Crystal record: Au6CuAgSn6 (R3)

This crystal was modelled from Au3AgSn3 (R-3) by replacing 50% of the Ag by Cu in an ordered pattern.

Method
r2SCAN: meta-GGA DFT, gave the structure
HSE06: hybrid DFT, relaxed for itself
PBEsol: plane-wave DFT, relaxed for itself

Computing times, on virtual CPUs of a shared AMD EPYC server
Method | k-points | One run
r2SCAN | 5×5×5 | 2.6 min on 1 CPU
PBEsol | 5×5×5 | 1.7 min on 1 CPU
r2SCAN+SOC | 5×5×5 | 1.8 min on 6 CPUs
HSE06 | 5×5×5 | 1.7 min on 12 CPUs
HSEsol | 5×5×5 | 75 s on 12 CPUs
One run is the wall time to compute the 14-atom cell from scratch, at fixed geometry with those k-points, plus any analysis of its bands, orbitals and charges, which differs between methods.

r2SCAN: This metal's shear constants change too much with the k-mesh or smearing to give. HSE06 tends to make a metal's bands too wide and its moments too large, so a GGA is often nearer to measurement. The density of states is a broadened average over interpolated bands, and can be 20% or more from the value at the Fermi level itself.

Properties
Property | Method and value
Formation energy (eV/atom) | r2SCAN gives −0.033, HSE06 gives −0.036, PBEsol gives −0.088
Volume per atom (Å³) | r2SCAN gives 22.84, HSE06 gives 22.88, PBEsol gives 22.11
Bulk modulus (GPa) | r2SCAN gives 64, PBEsol gives 56
Density of states within 0.4 eV of E_F (states/eV per atom) | r2SCAN gives 0.34, HSE06 gives 0.30, PBEsol gives 0.35

It has no band gap in r2SCAN. It has none in HSE06 or HSEsol either.

Stability
At 0 K, PBEsol finds no imaginary vibration at the zone centre.

Structure
The crystal is trigonal (R3). Its primitive cell in extended XYZ format, in Å:
14
Lattice="3.9991 2.3089 5.7707 -3.9991 2.3089 5.7707 0 -4.6178 5.7707" pbc="T T T"
Cu 0 0 2.74
Ag 0 0 14.581
Sn -1.02 2.114 10.345
Sn 1.13 -2 6.976
Sn -1.321 -1.94 10.345
Sn 1.167 1.979 6.976
Sn 2.341 -0.174 10.345
Sn -2.297 0.021 6.976
Au -1.499 2.588 7.429
Au 1.272 -2.681 9.87
Au -1.492 -2.592 7.429
Au 1.685 2.442 9.87
Au 2.991 0.004 7.429
Au -2.957 0.239 9.87